Relaxed structures: Zr2PdAu3

One point defect at a time was put into Zr2PdAu3: Zr-on-Au antisite (next to 5 Au and 5 Zr); Pd-on-Au antisite (next to 5 Au and 5 Zr); B interstitial. The perfect cell has 24 atoms. Its lattice was held, and the atoms relaxed.

Zr2PdAu3 (P4mm), relaxed in r2SCAN+SOC:
{"group": "P4mm", "cell": {"a": 3.549, "c": 8.686}, "sites": [["Au", "1a", 0, 0, 0.6597], ["Au", "1b", 0.5, 0.5, 0.1648], ["Au", "1b", 0.5, 0.5, 0.8296], ["Pd", "1a", 0, 0, 0.3302], ["Zr", "1a", 0, 0, 0.9998], ["Zr", "1b", 0.5, 0.5, 0.4908]]}

A neutral Zr-on-Au antisite (next to 5 Au and 5 Zr) in Zr2PdAu3 (P4mm), 24-atom cell, relaxed in r2SCAN:
{"group": "I4mm", "cell": {"a": 7.105, "c": 17.418}, "sites": [["Au", "2a", 0, 0, 0.1697], ["Au", "2a", 0, 0, 0.6668], ["Au", "2a", 0, 0, 0.8343], ["Au", "4b", 0, 0.5, 0.1656], ["Au", "4b", 0, 0.5, 0.3328], ["Au", "8c", 0.2443, 0.2443, 0.9211], ["Pd", "8c", 0.2466, 0.2466, 0.084], ["Zr", "2a", 0, 0, 0.0078], ["Zr", "2a", 0, 0, 0.3458], ["Zr", "2a", 0, 0, 0.5093], ["Zr", "4b", 0, 0.5, 0.0023], ["Zr", "8c", 0.25, 0.25, 0.2487]]}

A neutral Zr-on-Au antisite (next to 5 Au and 5 Zr) in Zr2PdAu3 (P4mm), 24-atom cell, relaxed in PBEsol:
{"group": "I4mm", "cell": {"a": 7.041, "c": 17.296}, "sites": [["Au", "2a", 0, 0, 0.1693], ["Au", "2a", 0, 0, 0.6664], ["Au", "2a", 0, 0, 0.8341], ["Au", "4b", 0, 0.5, 0.1658], ["Au", "4b", 0, 0.5, 0.3334], ["Au", "8c", 0.2434, 0.2434, 0.9208], ["Pd", "8c", 0.2469, 0.2469, 0.0842], ["Zr", "2a", 0, 0, 0.0077], ["Zr", "2a", 0, 0, 0.3455], ["Zr", "2a", 0, 0, 0.5084], ["Zr", "4b", 0, 0.5, 0.0026], ["Zr", "8c", 0.2499, 0.2499, 0.2489]]}

A neutral Zr-on-Au antisite (next to 5 Au and 5 Zr) in Zr2PdAu3 (P4mm), 24-atom cell, relaxed in r2SCAN+SOC:
{"group": "I4mm", "cell": {"a": 7.098, "c": 17.371}, "sites": [["Au", "2a", 0, 0, 0.1705], ["Au", "2a", 0, 0, 0.6667], ["Au", "2a", 0, 0, 0.8345], ["Au", "4b", 0, 0.5, 0.1655], ["Au", "4b", 0, 0.5, 0.3326], ["Au", "8c", 0.244, 0.244, 0.9209], ["Pd", "8c", 0.2464, 0.2464, 0.0843], ["Zr", "2a", 0, 0, 0.0077], ["Zr", "2a", 0, 0, 0.3464], ["Zr", "2a", 0, 0, 0.509], ["Zr", "4b", 0, 0.5, 0.0019], ["Zr", "8c", 0.2493, 0.2493, 0.7487]]}

A neutral Pd-on-Au antisite (next to 5 Au and 5 Zr) in Zr2PdAu3 (P4mm), 24-atom cell, relaxed in r2SCAN:
{"group": "I4mm", "cell": {"a": 7.105, "c": 17.418}, "sites": [["Au", "2a", 0, 0, 0.1681], ["Au", "2a", 0, 0, 0.668], ["Au", "2a", 0, 0, 0.8352], ["Au", "4b", 0, 0.5, 0.1679], ["Au", "4b", 0, 0.5, 0.3355], ["Au", "8c", 0.2478, 0.2478, 0.4201], ["Pd", "2a", 0, 0, 0.3324], ["Pd", "8c", 0.2493, 0.2493, 0.0845], ["Zr", "2a", 0, 0, 0.0045], ["Zr", "2a", 0, 0, 0.504], ["Zr", "4b", 0, 0.5, 0.0046], ["Zr", "8c", 0.2474, 0.2474, 0.251]]}

A neutral Pd-on-Au antisite (next to 5 Au and 5 Zr) in Zr2PdAu3 (P4mm), 24-atom cell, relaxed in PBEsol:
{"group": "I4mm", "cell": {"a": 7.041, "c": 17.296}, "sites": [["Au", "2a", 0, 0, 0.1679], ["Au", "2a", 0, 0, 0.6679], ["Au", "2a", 0, 0, 0.8354], ["Au", "4b", 0, 0.5, 0.1678], ["Au", "4b", 0, 0.5, 0.3358], ["Au", "8c", 0.2479, 0.2479, 0.4198], ["Pd", "2a", 0, 0, 0.3327], ["Pd", "8c", 0.2494, 0.2494, 0.0846], ["Zr", "2a", 0, 0, 0.0045], ["Zr", "2a", 0, 0, 0.5038], ["Zr", "4b", 0, 0.5, 0.0046], ["Zr", "8c", 0.2475, 0.2475, 0.251]]}

A neutral Pd-on-Au antisite (next to 5 Au and 5 Zr) in Zr2PdAu3 (P4mm), 24-atom cell, relaxed in r2SCAN+SOC:
{"group": "I4mm", "cell": {"a": 7.098, "c": 17.371}, "sites": [["Au", "2a", 0, 0, 0.1683], ["Au", "2a", 0, 0, 0.6681], ["Au", "2a", 0, 0, 0.8352], ["Au", "4b", 0, 0.5, 0.168], ["Au", "4b", 0, 0.5, 0.3355], ["Au", "8c", 0.248, 0.248, 0.42], ["Pd", "2a", 0, 0, 0.3328], ["Pd", "8c", 0.2493, 0.2493, 0.0847], ["Zr", "2a", 0, 0, 0.0042], ["Zr", "2a", 0, 0, 0.5037], ["Zr", "4b", 0, 0.5, 0.0043], ["Zr", "8c", 0.2476, 0.2476, 0.2509]]}

A neutral B interstitial in Zr2PdAu3 (P4mm), 24-atom cell, relaxed in r2SCAN:
{"group": "Imm2", "cell": {"a": 7.105, "b": 7.105, "c": 17.418}, "sites": [["Au", "4c", 0.2083, 0, 0.9156], ["Au", "4c", 0.2428, 0, 0.5845], ["Au", "4c", 0.2449, 0.5, 0.9186], ["Au", "4c", 0.247, 0, 0.0842], ["Au", "4d", 0, 0.2463, 0.6677], ["Au", "4d", 0, 0.2529, 0.1691], ["B", "2b", 0, 0.5, 0.3763], ["Pd", "4d", 0, 0.2135, 0.332], ["Pd", "4d", 0, 0.2652, 0.8298], ["Zr", "4c", 0.2452, 0.5, 0.7504], ["Zr", "4c", 0.2457, 0.5, 0.2544], ["Zr", "4d", 0, 0.258, 0.003], ["Zr", "4d", 0, 0.2638, 0.4953]]}

A neutral B interstitial in Zr2PdAu3 (P4mm), 24-atom cell, relaxed in PBEsol:
{"group": "Imm2", "cell": {"a": 7.041, "b": 7.041, "c": 17.296}, "sites": [["Au", "4c", 0.2109, 0, 0.9162], ["Au", "4c", 0.2428, 0, 0.5848], ["Au", "4c", 0.2442, 0.5, 0.9185], ["Au", "4c", 0.2475, 0, 0.0846], ["Au", "4d", 0, 0.2467, 0.6675], ["Au", "4d", 0, 0.2522, 0.1687], ["B", "2b", 0, 0.5, 0.3727], ["Pd", "4d", 0, 0.2119, 0.3321], ["Pd", "4d", 0, 0.2636, 0.8303], ["Zr", "4c", 0.2444, 0.5, 0.7505], ["Zr", "4c", 0.2457, 0.5, 0.2544], ["Zr", "4d", 0, 0.2578, 0.0029], ["Zr", "4d", 0, 0.2617, 0.4958]]}

A neutral B interstitial in Zr2PdAu3 (P4mm), 24-atom cell, relaxed in r2SCAN+SOC:
{"group": "Imm2", "cell": {"a": 7.098, "b": 7.098, "c": 17.371}, "sites": [["Au", "4c", 0.2105, 0, 0.9161], ["Au", "4c", 0.2429, 0, 0.5845], ["Au", "4c", 0.2441, 0.5, 0.9189], ["Au", "4c", 0.2481, 0, 0.0842], ["Au", "4d", 0, 0.2459, 0.6676], ["Au", "4d", 0, 0.2522, 0.1688], ["B", "2b", 0, 0.5, 0.3742], ["Pd", "4d", 0, 0.2116, 0.3322], ["Pd", "4d", 0, 0.2645, 0.8302], ["Zr", "4c", 0.2447, 0.5, 0.7502], ["Zr", "4c", 0.245, 0.5, 0.2543], ["Zr", "4d", 0, 0.2574, 0.0031], ["Zr", "4d", 0, 0.262, 0.4956]]}
